Relaxed structures: WO3

In WO3, every O atom was replaced by S or Se. Each began in the structure of WO3, and the atoms and the lattice relaxed within its symmetry.

WS3 (P-421m), unstable to distortion according to a learned potential, relaxed in PBEsol (GPAW):
{"group": "P-42_1m", "cell": {"a": 9.208, "c": 4.711}, "sites": [["S", "4e", 0.2465, 0.7465, 0.4722], ["S", "8f", 0.0082, 0.2506, 0.9945], ["W", "4e", 0.2362, 0.7362, 0.9387]]}

WSe3 (P4/mbm), relaxed in PBEsol (GPAW):
{"group": "P4/mbm", "cell": {"a": 11.981, "c": 3.931}, "sites": [["Se", "4h", 0.1499, 0.3501, 0.5], ["Se", "8i", 0.0811, 0.7958, 0], ["W", "4g", 0.2329, 0.2671, 0]]}
